Relaxed structures: Mg2PbHg4Se7

Hydrostatic pressure was applied to Mg2PbHg4Se7. The atoms and the lattice relaxed at each pressure.

Mg2PbHg4Se7 (R3m), unstable to distortion according to a learned potential, relaxed in SG4 (VASP):
{"group": "R3m", "cell": {"a": 4.327, "c": 76.011}, "sites": [["Hg", "3a", 0, 0, 0.1432], ["Hg", "3a", 0, 0, 0.4295], ["Hg", "3a", 0, 0, 0.566], ["Hg", "3a", 0, 0, 0.7161], ["Mg", "3a", 0, 0, 0.0041], ["Mg", "3a", 0, 0, 0.8541], ["Pb", "3a", 0, 0, 0.2867], ["Se", "3a", 0, 0, 0.0382], ["Se", "3a", 0, 0, 0.1786], ["Se", "3a", 0, 0, 0.3275], ["Se", "3a", 0, 0, 0.4648], ["Se", "3a", 0, 0, 0.6014], ["Se", "3a", 0, 0, 0.7514], ["Se", "3a", 0, 0, 0.8883]]}

Mg2PbHg4Se7 (R3m), at 1 GPa, relaxed in HSE06 (VASP):
{"group": "R3m", "cell": {"a": 4.316, "c": 76.158}, "sites": [["Hg", "3a", 0, 0, 0.2839], ["Hg", "3a", 0, 0, 0.4339], ["Hg", "3a", 0, 0, 0.5705], ["Hg", "3a", 0, 0, 0.8568], ["Mg", "3a", 0, 0, 0.1459], ["Mg", "3a", 0, 0, 0.9958], ["Pb", "3a", 0, 0, 0.7133], ["Se", "3a", 0, 0, 0.1119], ["Se", "3a", 0, 0, 0.2486], ["Se", "3a", 0, 0, 0.3986], ["Se", "3a", 0, 0, 0.5352], ["Se", "3a", 0, 0, 0.6724], ["Se", "3a", 0, 0, 0.8214], ["Se", "3a", 0, 0, 0.9619]]}

Mg2PbHg4Se7 (R3m), at 1 GPa, relaxed in PBEsol (VASP):
{"group": "R3m", "cell": {"a": 4.3, "c": 75.521}, "sites": [["Hg", "3a", 0, 0, 0.1432], ["Hg", "3a", 0, 0, 0.4295], ["Hg", "3a", 0, 0, 0.5661], ["Hg", "3a", 0, 0, 0.7161], ["Mg", "3a", 0, 0, 0.004], ["Mg", "3a", 0, 0, 0.8541], ["Pb", "3a", 0, 0, 0.2869], ["Se", "3a", 0, 0, 0.0381], ["Se", "3a", 0, 0, 0.1786], ["Se", "3a", 0, 0, 0.3275], ["Se", "3a", 0, 0, 0.4648], ["Se", "3a", 0, 0, 0.6015], ["Se", "3a", 0, 0, 0.7513], ["Se", "3a", 0, 0, 0.8882]]}

Mg2PbHg4Se7 (R3m), at 1 GPa, relaxed in r2SCAN (VASP):
{"group": "R3m", "cell": {"a": 4.318, "c": 76.185}, "sites": [["Hg", "3a", 0, 0, 0.2839], ["Hg", "3a", 0, 0, 0.434], ["Hg", "3a", 0, 0, 0.5705], ["Hg", "3a", 0, 0, 0.8567], ["Mg", "3a", 0, 0, 0.1459], ["Mg", "3a", 0, 0, 0.9959], ["Pb", "3a", 0, 0, 0.7131], ["Se", "3a", 0, 0, 0.112], ["Se", "3a", 0, 0, 0.2487], ["Se", "3a", 0, 0, 0.3986], ["Se", "3a", 0, 0, 0.5352], ["Se", "3a", 0, 0, 0.6723], ["Se", "3a", 0, 0, 0.8212], ["Se", "3a", 0, 0, 0.9621]]}

Mg2PbHg4Se7 (R3m), at 1 GPa, relaxed in SG4 (VASP):
{"group": "R3m", "cell": {"a": 4.297, "c": 75.481}, "sites": [["Hg", "3a", 0, 0, 0.1433], ["Hg", "3a", 0, 0, 0.4296], ["Hg", "3a", 0, 0, 0.5661], ["Hg", "3a", 0, 0, 0.7161], ["Mg", "3a", 0, 0, 0.0041], ["Mg", "3a", 0, 0, 0.8541], ["Pb", "3a", 0, 0, 0.2869], ["Se", "3a", 0, 0, 0.0381], ["Se", "3a", 0, 0, 0.1787], ["Se", "3a", 0, 0, 0.3275], ["Se", "3a", 0, 0, 0.4648], ["Se", "3a", 0, 0, 0.6014], ["Se", "3a", 0, 0, 0.7513], ["Se", "3a", 0, 0, 0.8882]]}

Mg2PbHg4Se7 (R3m), at 2 GPa, relaxed in HSE06 (VASP):
{"group": "R3m", "cell": {"a": 4.289, "c": 75.69}, "sites": [["Hg", "3a", 0, 0, 0.1433], ["Hg", "3a", 0, 0, 0.4296], ["Hg", "3a", 0, 0, 0.5661], ["Hg", "3a", 0, 0, 0.7161], ["Mg", "3a", 0, 0, 0.0041], ["Mg", "3a", 0, 0, 0.8541], ["Pb", "3a", 0, 0, 0.2869], ["Se", "3a", 0, 0, 0.038], ["Se", "3a", 0, 0, 0.1787], ["Se", "3a", 0, 0, 0.3276], ["Se", "3a", 0, 0, 0.4648], ["Se", "3a", 0, 0, 0.6014], ["Se", "3a", 0, 0, 0.7513], ["Se", "3a", 0, 0, 0.888]]}

Mg2PbHg4Se7 (R3m), at 2 GPa, relaxed in PBEsol (VASP):
{"group": "R3m", "cell": {"a": 4.273, "c": 75.051}, "sites": [["Hg", "3a", 0, 0, 0.1433], ["Hg", "3a", 0, 0, 0.4296], ["Hg", "3a", 0, 0, 0.5661], ["Hg", "3a", 0, 0, 0.7161], ["Mg", "3a", 0, 0, 0.004], ["Mg", "3a", 0, 0, 0.8541], ["Pb", "3a", 0, 0, 0.287], ["Se", "3a", 0, 0, 0.038], ["Se", "3a", 0, 0, 0.1787], ["Se", "3a", 0, 0, 0.3275], ["Se", "3a", 0, 0, 0.4648], ["Se", "3a", 0, 0, 0.6015], ["Se", "3a", 0, 0, 0.7513], ["Se", "3a", 0, 0, 0.8882]]}

Mg2PbHg4Se7 (R3m), at 2 GPa, relaxed in r2SCAN (VASP):
{"group": "R3m", "cell": {"a": 4.29, "c": 75.732}, "sites": [["Hg", "3a", 0, 0, 0.2839], ["Hg", "3a", 0, 0, 0.4339], ["Hg", "3a", 0, 0, 0.5704], ["Hg", "3a", 0, 0, 0.8565], ["Mg", "3a", 0, 0, 0.1459], ["Mg", "3a", 0, 0, 0.996], ["Pb", "3a", 0, 0, 0.713], ["Se", "3a", 0, 0, 0.1121], ["Se", "3a", 0, 0, 0.2488], ["Se", "3a", 0, 0, 0.3986], ["Se", "3a", 0, 0, 0.5352], ["Se", "3a", 0, 0, 0.6723], ["Se", "3a", 0, 0, 0.8211], ["Se", "3a", 0, 0, 0.9622]]}

Mg2PbHg4Se7 (R3m), at 2 GPa, relaxed in SG4 (VASP):
{"group": "R3m", "cell": {"a": 4.27, "c": 75.006}, "sites": [["Hg", "3a", 0, 0, 0.284], ["Hg", "3a", 0, 0, 0.4339], ["Hg", "3a", 0, 0, 0.5704], ["Hg", "3a", 0, 0, 0.8566], ["Mg", "3a", 0, 0, 0.146], ["Mg", "3a", 0, 0, 0.996], ["Pb", "3a", 0, 0, 0.713], ["Se", "3a", 0, 0, 0.1119], ["Se", "3a", 0, 0, 0.2487], ["Se", "3a", 0, 0, 0.3986], ["Se", "3a", 0, 0, 0.5352], ["Se", "3a", 0, 0, 0.6725], ["Se", "3a", 0, 0, 0.8212], ["Se", "3a", 0, 0, 0.962]]}

Mg2PbHg4Se7 (R3m), at 4 GPa, relaxed in HSE06 (VASP):
{"group": "R3m", "cell": {"a": 4.24, "c": 74.89}, "sites": [["Hg", "3a", 0, 0, 0.1435], ["Hg", "3a", 0, 0, 0.4296], ["Hg", "3a", 0, 0, 0.5661], ["Hg", "3a", 0, 0, 0.7161], ["Mg", "3a", 0, 0, 0.004], ["Mg", "3a", 0, 0, 0.854], ["Pb", "3a", 0, 0, 0.2871], ["Se", "3a", 0, 0, 0.0378], ["Se", "3a", 0, 0, 0.1788], ["Se", "3a", 0, 0, 0.3276], ["Se", "3a", 0, 0, 0.4648], ["Se", "3a", 0, 0, 0.6014], ["Se", "3a", 0, 0, 0.7512], ["Se", "3a", 0, 0, 0.8879]]}

Mg2PbHg4Se7 (R3m), at 4 GPa, relaxed in PBEsol (VASP):
{"group": "R3m", "cell": {"a": 4.225, "c": 74.235}, "sites": [["Hg", "3a", 0, 0, 0.1435], ["Hg", "3a", 0, 0, 0.4296], ["Hg", "3a", 0, 0, 0.5662], ["Hg", "3a", 0, 0, 0.716], ["Mg", "3a", 0, 0, 0.0038], ["Mg", "3a", 0, 0, 0.854], ["Pb", "3a", 0, 0, 0.2872], ["Se", "3a", 0, 0, 0.0378], ["Se", "3a", 0, 0, 0.1789], ["Se", "3a", 0, 0, 0.3275], ["Se", "3a", 0, 0, 0.4648], ["Se", "3a", 0, 0, 0.6014], ["Se", "3a", 0, 0, 0.7512], ["Se", "3a", 0, 0, 0.888]]}

Mg2PbHg4Se7 (R3m), at 4 GPa, relaxed in r2SCAN (VASP):
{"group": "R3m", "cell": {"a": 4.24, "c": 74.96}, "sites": [["Hg", "3a", 0, 0, 0.284], ["Hg", "3a", 0, 0, 0.4338], ["Hg", "3a", 0, 0, 0.5703], ["Hg", "3a", 0, 0, 0.8564], ["Mg", "3a", 0, 0, 0.146], ["Mg", "3a", 0, 0, 0.9961], ["Pb", "3a", 0, 0, 0.7128], ["Se", "3a", 0, 0, 0.1122], ["Se", "3a", 0, 0, 0.2489], ["Se", "3a", 0, 0, 0.3986], ["Se", "3a", 0, 0, 0.5352], ["Se", "3a", 0, 0, 0.6723], ["Se", "3a", 0, 0, 0.821], ["Se", "3a", 0, 0, 0.9624]]}

Mg2PbHg4Se7 (R3m), at 4 GPa, relaxed in SG4 (VASP):
{"group": "R3m", "cell": {"a": 4.221, "c": 74.179}, "sites": [["Hg", "3a", 0, 0, 0.284], ["Hg", "3a", 0, 0, 0.4339], ["Hg", "3a", 0, 0, 0.5704], ["Hg", "3a", 0, 0, 0.8564], ["Mg", "3a", 0, 0, 0.1461], ["Mg", "3a", 0, 0, 0.9961], ["Pb", "3a", 0, 0, 0.7128], ["Se", "3a", 0, 0, 0.112], ["Se", "3a", 0, 0, 0.2488], ["Se", "3a", 0, 0, 0.3986], ["Se", "3a", 0, 0, 0.5351], ["Se", "3a", 0, 0, 0.6725], ["Se", "3a", 0, 0, 0.821], ["Se", "3a", 0, 0, 0.9622]]}
